Relaxed structures: Sc3Ga2N5

Films of Sc3Ga2N5 with (100) faces were cut to different thicknesses. Each has the bulk's composition, and bare surfaces. Indices refer to the conventional cell of the ordered crystal (C2/m). On the cubic axes of the simpler crystal in which Sc and Ga aren't told apart, (100) is of the type {310}. The in-plane lattice was held at the bulk's, and all atoms relaxed.

Sc3Ga2N5 (C2/m), relaxed in LDA (VASP):
{"group": "C2/m", "cell": {"a": 9.612, "b": 4.4, "c": 6.741, "beta": 133.61}, "sites": [["Ga", "4i", 0.1999, 0.5, 0.0988], ["N", "2c", 0, 0, 0.5], ["N", "4i", 0.1015, 0.5, 0.2942], ["N", "4i", 0.2031, 0, 0.0928], ["Sc", "2d", 0, 0.5, 0.5], ["Sc", "4i", 0.0986, 0, 0.296]]}

The (100) surface of Sc3Ga2N5 (C2/m), 3.5 Å film, relaxed in LDA (VASP):
10
Lattice="4.4 0 0 0 6.7406 0 0 0 15.8267" pbc="T T F"
N 2.2 2.913 6.444
Ga 0 2.959 6.569
N 0 4.677 7.491
Sc 2.2 4.715 7.548
Sc 0 6.685 7.913
N 2.2 6.685 7.913
Sc 2.2 1.915 8.279
N 0 1.954 8.336
Ga 0 3.672 9.258
N 2.2 3.718 9.383

The (100) surface of Sc3Ga2N5 (C2/m), 7.0 Å film, relaxed in LDA (VASP):
20
Lattice="4.4 0 0 0 6.7406 0 0 0 19.3064" pbc="T T F"
N 2.2 2.745 6.544
Ga 0 2.842 6.726
N 0 4.688 7.241
Sc 2.2 4.697 7.207
Sc 0 6.597 8.074
N 2.2 6.624 8.063
Sc 2.2 1.926 8.447
N 0 1.972 8.518
Ga 0 3.965 9.341
N 2.2 4.002 9.275
N 0 5.944 10.032
Ga 2.2 5.98 9.965
N 2.2 1.233 10.789
Sc 0 1.279 10.86
N 0 3.321 11.243
Sc 2.2 3.348 11.232
Sc 0 5.249 12.099
N 2.2 5.258 12.066
Ga 2.2 0.363 12.581
N 0 0.46 12.762

The (100) surface of Sc3Ga2N5 (C2/m), 10.4 Å film, relaxed in LDA (VASP):
30
Lattice="4.4 0 0 0 6.7406 0 0 0 22.7861" pbc="T T F"
N 2.2 2.705 6.583
Ga 0 2.795 6.751
N 0 4.634 7.282
Sc 2.2 4.645 7.275
Sc 0 6.572 8
N 2.2 6.603 8.032
Sc 2.2 1.894 8.521
N 0 1.948 8.582
N 2.2 3.991 9.333
Ga 0 3.964 9.367
N 0 5.913 10.003
Ga 2.2 5.964 10.007
Sc 0 1.231 10.707
N 2.2 1.2 10.712
N 0 3.26 11.393
Sc 2.2 3.26 11.393
Sc 0 5.29 12.08
N 2.2 5.321 12.075
N 0 0.608 12.783
Ga 2.2 0.556 12.779
Ga 0 2.557 13.419
N 2.2 2.529 13.453
N 0 4.573 14.204
Sc 2.2 4.626 14.266
Sc 0 6.689 14.786
N 2.2 6.658 14.755
N 0 1.887 15.504
Sc 2.2 1.875 15.511
Ga 0 3.726 16.035
N 2.2 3.815 16.204

The (100) surface of Sc3Ga2N5 (C2/m), 13.9 Å film, relaxed in LDA (VASP):
40
Lattice="4.4 0 0 0 6.7406 0 0 0 26.2659" pbc="T T F"
N 2.2 2.731 6.565
Ga 0 2.823 6.742
Sc 2.2 4.674 7.246
N 0 4.663 7.259
Sc 0 6.595 7.998
N 2.2 6.627 8.02
Sc 2.2 1.92 8.488
N 0 1.965 8.556
N 2.2 4.021 9.316
Ga 0 3.984 9.367
N 0 5.944 9.994
Ga 2.2 5.992 9.969
N 2.2 1.213 10.713
Sc 0 1.253 10.719
N 0 3.293 11.322
Sc 2.2 3.278 11.34
Sc 0 5.303 12.101
N 2.2 5.332 12.122
Ga 2.2 0.575 12.721
N 0 0.625 12.804
Ga 0 2.52 13.545
N 2.2 2.47 13.462
N 0 4.503 14.144
Sc 2.2 4.533 14.165
N 2.2 6.542 14.943
Sc 0 6.558 14.926
Sc 2.2 1.842 15.547
N 0 1.882 15.553
Ga 0 3.843 16.297
N 2.2 3.892 16.272
N 0 5.815 16.95
Ga 2.2 5.851 16.899
N 2.2 1.13 17.71
Sc 0 1.175 17.778
N 0 3.208 18.246
Sc 2.2 3.241 18.268
Sc 0 5.162 19.02
N 2.2 5.172 19.007
Ga 2.2 0.272 19.524
N 0 0.364 19.701
